Relaxed structures: Ti4SiPd

Films of Ti4SiPd with (11-20) faces were cut to different thicknesses. Each has the bulk's composition, and bare surfaces. Indices refer to the conventional cell of the ordered crystal (P-6m2). The in-plane lattice was held at the bulk's, and all atoms relaxed.

Ti4SiPd (P-6m2), relaxed in PW91 (SIESTA):
{"group": "P-6m2", "cell": {"a": 4.484, "c": 5.487}, "sites": [["Pd", "1f", "2/3", "1/3", 0.5], ["Si", "1a", 0, 0, 0], ["Ti", "1b", 0, 0, 0.5], ["Ti", "1e", "2/3", "1/3", 0], ["Ti", "2h", "1/3", "2/3", 0.227]]}

The (11-20) surface of Ti4SiPd (P-6m2), 4.5 Å film, relaxed in PBE (GPAW):
12
Lattice="5.491 0 0 0 7.7556 0 0 0 15.2394" pbc="T T F"
Ti 0 3.659 6.277
Ti 2.745 1.531 6.359
Pd 2.745 4.125 6.555
Si 0 1.093 6.688
Ti 1.315 6.429 6.725
Ti 4.176 6.429 6.725
Ti 1.315 2.552 8.515
Ti 4.176 2.552 8.515
Si 0 4.971 8.552
Pd 2.745 0.247 8.685
Ti 2.745 5.408 8.88
Ti 0 7.537 8.963

The (11-20) surface of Ti4SiPd (P-6m2), 4.5 Å film, relaxed in PW91 (SIESTA):
12
Lattice="5.4865 0 0 0 7.7672 0 0 0 15.2394" pbc="T T F"
Ti 0 3.683 6.307
Ti 2.743 1.524 6.389
Si 0 1.094 6.636
Pd 2.743 4.129 6.557
Ti 1.308 6.436 6.728
Ti 4.179 6.436 6.728
Ti 1.308 2.552 8.512
Ti 4.179 2.552 8.512
Si 0 4.977 8.603
Pd 2.743 0.246 8.682
Ti 2.743 5.408 8.851
Ti 0 7.566 8.932

The (11-20) surface of Ti4SiPd (P-6m2), 6.7 Å film, relaxed in PBE (GPAW):
18
Lattice="5.491 0 0 0 7.7556 0 0 0 17.4788" pbc="T T F"
Ti 0 3.76 6.417
Si 0 1.154 6.514
Ti 2.745 1.39 6.512
Pd 2.745 4.008 6.563
Ti 1.294 6.438 6.571
Ti 4.197 6.438 6.571
Pd 2.745 0.15 8.739
Ti 1.258 2.611 8.739
Ti 4.233 2.611 8.739
Si 0 5.083 8.739
Ti 2.745 5.303 8.739
Ti 0 7.669 8.739
Pd 2.745 4.008 10.916
Ti 1.294 6.438 10.908
Ti 4.197 6.438 10.908
Si 0 1.154 10.965
Ti 2.745 1.39 10.967
Ti 0 3.76 11.062

The (11-20) surface of Ti4SiPd (P-6m2), 6.7 Å film, relaxed in PW91 (SIESTA):
18
Lattice="5.4865 0 0 0 7.7672 0 0 0 17.4788" pbc="T T F"
Ti 0 3.765 6.431
Si 0 1.148 6.478
Ti 2.743 1.385 6.539
Pd 2.743 4.015 6.572
Ti 1.288 6.447 6.576
Ti 4.198 6.447 6.576
Pd 2.743 0.141 8.739
Ti 1.257 2.619 8.739
Ti 4.23 2.619 8.739
Si 0 5.103 8.739
Ti 2.743 5.31 8.739
Ti 0 7.701 8.739
Ti 2.743 1.385 10.94
Pd 2.743 4.015 10.907
Ti 1.288 6.447 10.903
Ti 4.198 6.447 10.903
Si 0 1.148 11.001
Ti 0 3.765 11.048

The (11-20) surface of Ti4SiPd (P-6m2), 9.0 Å film, relaxed in PBE (GPAW):
24
Lattice="5.491 0 0 0 7.7556 0 0 0 19.7182" pbc="T T F"
Ti 0 3.754 6.342
Si 0 1.146 6.522
Pd 2.745 4.087 6.535
Ti 2.745 1.392 6.56
Ti 1.285 6.472 6.597
Ti 4.206 6.472 6.597
Ti 1.252 2.583 8.628
Ti 4.239 2.583 8.628
Si 0 5.109 8.642
Pd 2.745 0.03 8.739
Ti 2.745 5.204 8.812
Ti 0 7.703 8.823
Ti 2.745 1.326 10.906
Ti 0 3.825 10.895
Pd 2.745 3.908 10.979
Si 0 1.231 11.076
Ti 1.252 6.461 11.09
Ti 4.239 6.461 11.09
Ti 1.285 2.595 13.122
Ti 4.206 2.595 13.122
Pd 2.745 0.209 13.183
Si 0 5.023 13.196
Ti 2.745 5.269 13.158
Ti 0 7.632 13.376

The (11-20) surface of Ti4SiPd (P-6m2), 9.0 Å film, relaxed in PW91 (SIESTA):
24
Lattice="5.4865 0 0 0 7.7672 0 0 0 19.7182" pbc="T T F"
Ti 0 3.764 6.364
Si 0 1.147 6.496
Ti 2.743 1.393 6.578
Pd 2.743 4.091 6.55
Ti 1.284 6.478 6.599
Ti 4.202 6.478 6.599
Ti 1.252 2.586 8.636
Ti 4.235 2.586 8.636
Pd 2.743 0.024 8.741
Si 0 5.124 8.659
Ti 2.743 5.212 8.817
Ti 0 7.721 8.811
Ti 2.743 1.329 10.901
Ti 0 3.837 10.907
Pd 2.743 3.908 10.977
Si 0 1.24 11.059
Ti 1.252 6.469 11.082
Ti 4.235 6.469 11.082
Ti 1.284 2.594 13.119
Ti 4.202 2.594 13.119
Ti 2.743 5.277 13.14
Pd 2.743 0.208 13.168
Si 0 5.03 13.222
Ti 0 7.647 13.354
